Relaxed structures: NaMgAsO4

In NaMgAsO4, one As atom in 5 was replaced by Si, Ge or Mo. All runs used one cell of 35 atoms, in which the atoms and the lattice relaxed.

NaMgAsO4 (I-4), relaxed in r2SCAN+rVV10:
{"group": "I-4", "cell": {"a": 5.228, "c": 7.626}, "sites": [["As", "2c", 0, 0.5, 0.25], ["Mg", "2b", 0, 0, 0.5], ["Na", "2a", 0, 0, 0], ["O", "8g", 0.1576, 0.7165, 0.3733]]}

Si substituting for As in NaMgAsO4 (I-4), 1 in 5, spin-polarized, relaxed in r2SCAN:
{"group": "I-4", "cell": {"a": 11.666, "c": 7.765}, "sites": [["As", "8g", 0.1008, 0.3008, 0.0014], ["Mg", "2d", 0, 0.5, 0.75], ["Mg", "8g", 0.0995, 0.8009, 0.248], ["Na", "2c", 0, 0.5, 0.25], ["Na", "8g", 0.0988, 0.8024, 0.7492], ["O", "8g", 0.0143, 0.1104, 0.3748], ["O", "8g", 0.0171, 0.6803, 0.1239], ["O", "8g", 0.0814, 0.1824, 0.8805], ["O", "8g", 0.0816, 0.6196, 0.622], ["O", "8g", 0.2183, 0.7187, 0.3762], ["Si", "2b", 0, 0, 0.5]]}

Si substituting for As in NaMgAsO4 (I-4), 1 in 5, spin-polarized, relaxed in PBEsol:
{"group": "I-4", "cell": {"a": 11.71, "c": 7.785}, "sites": [["As", "8g", 0.1007, 0.3008, 0.0013], ["Mg", "2d", 0, 0.5, 0.75], ["Mg", "8g", 0.0996, 0.8007, 0.248], ["Na", "2c", 0, 0.5, 0.25], ["Na", "8g", 0.0989, 0.8027, 0.7485], ["O", "8g", 0.014, 0.1107, 0.3748], ["O", "8g", 0.0176, 0.6799, 0.1239], ["O", "8g", 0.0809, 0.1821, 0.88], ["O", "8g", 0.0812, 0.62, 0.6222], ["O", "8g", 0.2188, 0.7189, 0.3761], ["Si", "2b", 0, 0, 0.5]]}

Si substituting for As in NaMgAsO4 (I-4), 1 in 5, spin-polarized, relaxed in r2SCAN+rVV10:
{"group": "I-4", "cell": {"a": 11.631, "c": 7.698}, "sites": [["As", "8g", 0.1008, 0.3008, 0.0013], ["Mg", "2d", 0, 0.5, 0.75], ["Mg", "8g", 0.0994, 0.8008, 0.248], ["Na", "2c", 0, 0.5, 0.25], ["Na", "8g", 0.099, 0.8024, 0.7496], ["O", "8g", 0.0154, 0.1109, 0.3744], ["O", "8g", 0.0177, 0.6793, 0.124], ["O", "8g", 0.0804, 0.1819, 0.8802], ["O", "8g", 0.081, 0.6206, 0.6223], ["O", "8g", 0.2192, 0.2807, 0.124], ["Si", "2b", 0, 0, 0.5]]}

Ge substituting for As in NaMgAsO4 (I-4), 1 in 5, spin-polarized, relaxed in r2SCAN:
{"group": "I-4", "cell": {"a": 11.681, "c": 7.841}, "sites": [["As", "8g", 0.1026, 0.3027, 0.9993], ["Ge", "2b", 0, 0, 0.5], ["Mg", "2d", 0, 0.5, 0.75], ["Mg", "8g", 0.0972, 0.7985, 0.243], ["Na", "2c", 0, 0.5, 0.25], ["Na", "8g", 0.0993, 0.7997, 0.7648], ["O", "8g", 0.0175, 0.6776, 0.116], ["O", "8g", 0.0216, 0.1163, 0.3636], ["O", "8g", 0.082, 0.6212, 0.6273], ["O", "8g", 0.0852, 0.1818, 0.8843], ["O", "8g", 0.2139, 0.7183, 0.375]]}

Ge substituting for As in NaMgAsO4 (I-4), 1 in 5, spin-polarized, relaxed in PBEsol:
{"group": "I-4", "cell": {"a": 11.729, "c": 7.861}, "sites": [["As", "8g", 0.102, 0.8025, 0.7492], ["Ge", "2c", 0, 0.5, 0.25], ["Mg", "2b", 0, 0, 0.5], ["Mg", "8g", 0.0978, 0.2983, 0.9935], ["Na", "2a", 0, 0, 0], ["Na", "8g", 0.0994, 0.3, 0.5123], ["O", "8g", 0.0182, 0.1775, 0.8663], ["O", "8g", 0.0211, 0.6167, 0.1137], ["O", "8g", 0.0814, 0.1213, 0.3767], ["O", "8g", 0.0843, 0.682, 0.6327], ["O", "8g", 0.2149, 0.2182, 0.1251]]}

Ge substituting for As in NaMgAsO4 (I-4), 1 in 5, spin-polarized, relaxed in r2SCAN+rVV10:
{"group": "I-4", "cell": {"a": 11.641, "c": 7.778}, "sites": [["As", "8g", 0.1026, 0.3027, 0.9993], ["Ge", "2b", 0, 0, 0.5], ["Mg", "2d", 0, 0.5, 0.75], ["Mg", "8g", 0.0971, 0.7984, 0.243], ["Na", "2c", 0, 0.5, 0.25], ["Na", "8g", 0.0992, 0.7997, 0.7659], ["O", "8g", 0.0181, 0.6766, 0.1159], ["O", "8g", 0.0227, 0.1168, 0.3633], ["O", "8g", 0.0814, 0.6223, 0.6274], ["O", "8g", 0.0843, 0.1813, 0.8841], ["O", "8g", 0.215, 0.7188, 0.3745]]}

Mo substituting for As in NaMgAsO4 (I-4), 1 in 5, spin-polarized, relaxed in r2SCAN:
{"group": "I-4", "cell": {"a": 11.694, "c": 7.892}, "sites": [["As", "8g", 0.1043, 0.3045, 0.9952], ["Mg", "2d", 0, 0.5, 0.75], ["Mg", "8g", 0.0944, 0.7944, 0.2374], ["Mo", "2b", 0, 0, 0.5], ["Na", "2c", 0, 0.5, 0.25], ["Na", "8g", 0.1006, 0.799, 0.7812], ["O", "8g", 0.0184, 0.6741, 0.1044], ["O", "8g", 0.0246, 0.1205, 0.3559], ["O", "8g", 0.0835, 0.6239, 0.6359], ["O", "8g", 0.0895, 0.18, 0.8888], ["O", "8g", 0.2091, 0.7167, 0.3734]]}

Mo substituting for As in NaMgAsO4 (I-4), 1 in 5, spin-polarized, relaxed in PBEsol:
{"group": "I-4", "cell": {"a": 11.752, "c": 7.9}, "sites": [["As", "8g", 0.1035, 0.304, 0.9955], ["Mg", "2d", 0, 0.5, 0.75], ["Mg", "8g", 0.0958, 0.7944, 0.238], ["Mo", "2b", 0, 0, 0.5], ["Na", "2c", 0, 0.5, 0.25], ["Na", "8g", 0.1007, 0.7989, 0.7763], ["O", "8g", 0.019, 0.6744, 0.1065], ["O", "8g", 0.0229, 0.1204, 0.3579], ["O", "8g", 0.0828, 0.6235, 0.6342], ["O", "8g", 0.0878, 0.1803, 0.8863], ["O", "8g", 0.211, 0.7168, 0.3738]]}

Mo substituting for As in NaMgAsO4 (I-4), 1 in 5, spin-polarized, relaxed in r2SCAN+rVV10:
{"group": "I-4", "cell": {"a": 11.648, "c": 7.83}, "sites": [["As", "8g", 0.1049, 0.3047, 0.9947], ["Mg", "2d", 0, 0.5, 0.75], ["Mg", "8g", 0.0935, 0.7943, 0.2369], ["Mo", "2b", 0, 0, 0.5], ["Na", "2c", 0, 0.5, 0.25], ["Na", "8g", 0.1003, 0.7991, 0.7841], ["O", "8g", 0.0188, 0.6727, 0.1032], ["O", "8g", 0.0262, 0.1209, 0.3553], ["O", "8g", 0.0831, 0.6254, 0.6375], ["O", "8g", 0.0891, 0.1789, 0.8898], ["O", "8g", 0.2094, 0.7176, 0.3728]]}
